Monoclinic CdZn5STe3Se2 from first principles

This crystal was built from CdZn5SSe5 (Cm; itself made from ZnSe by substitution) by replacing 60% of the Se by Te in an ordered pattern.

How was it computed?
We optimised the atoms and lattice with plane-wave HSE06 in our DFT code, keeping the symmetry. For comparison we relaxed it with r2SCAN (our DFT code).

Computing times, on virtual CPUs of a shared AMD EPYC server
Method | k-points | One run
HSE06 (our DFT code) | 4×4×2 | 2.2 min on 2 CPUs
r2SCAN (our DFT code) | 6×6×3 | 3.5 min on 1 CPU
TASK (VASP) | 6×6×3 | not given
LAK (VASP) | 6×6×3 | not given
DSH (our DFT code) | 4×4×2 | 2.1 min on 2 CPUs
One run is the wall time to compute the 12-atom cell from scratch, at fixed geometry with those k-points, plus any analysis of its bands, orbitals and charges, which differs between methods. One run of DSH (our DFT code) leaves out the run for its permittivity. Semilocal runs correct the energies, forces and stresses of HSE06 (our DFT code) for a coarse k-mesh, and a single run's time leaves them out.

Spin-orbit coupling is left out of the properties listed below, though the crystal holds Te. The formation energy's elemental references include the S8 molecule. The HSE06 k-mesh is coarse, which can put its gap about 0.05 eV off.

Where are the atoms?
data_CdZn5STe3Se2
_symmetry_space_group_name_H-M 'Cm'
_symmetry_Int_Tables_number 8
_cell_length_a 15.677
_cell_length_b 4.191
_cell_length_c 9.988
_cell_angle_alpha 90
_cell_angle_beta 105.91
_cell_angle_gamma 90
loop_
_atom_site_label
_atom_site_fract_x
_atom_site_fract_y
_atom_site_fract_z
S1 0.6527 0 0.68
Zn1 0.1172 0 0.2098
Zn2 0.7663 0 0.5617
Zn3 0.0717 0 0.6207
Zn4 0.4525 0 0.8966
Zn5 0.7117 0 0.9235
Te1 0.998 0 0.3522
Se1 0.2513 0 0.4161
Te2 0.9342 0 0.7314
Te3 0.3138 0 0.0007
Se2 0.6022 0 0.0658
Cd1 0.3783 0 0.2915

What does the calculation predict?
Method | Band gap (eV) | Formation energy (eV/atom) | Volume per atom (Å³)
HSE06 | 1.67 | −0.707 | 26.30
r2SCAN | 1.25 | −0.675 | 25.92

In HSE06 the gap is direct. Local-orbital rev-vdW-DF2 in the program CP2K disagrees on the band gap, giving 0.49 eV. PBEsol in our DFT code disagrees on the band gap, giving 0.72 eV.

What is known of its stability?
At 0 K, HSE06 finds no imaginary vibration at the zone centre. Its HSE06 energy of mixing from CdZn5SSe5 and CdZn5STe5 in the Cm structure is +14 meV/atom.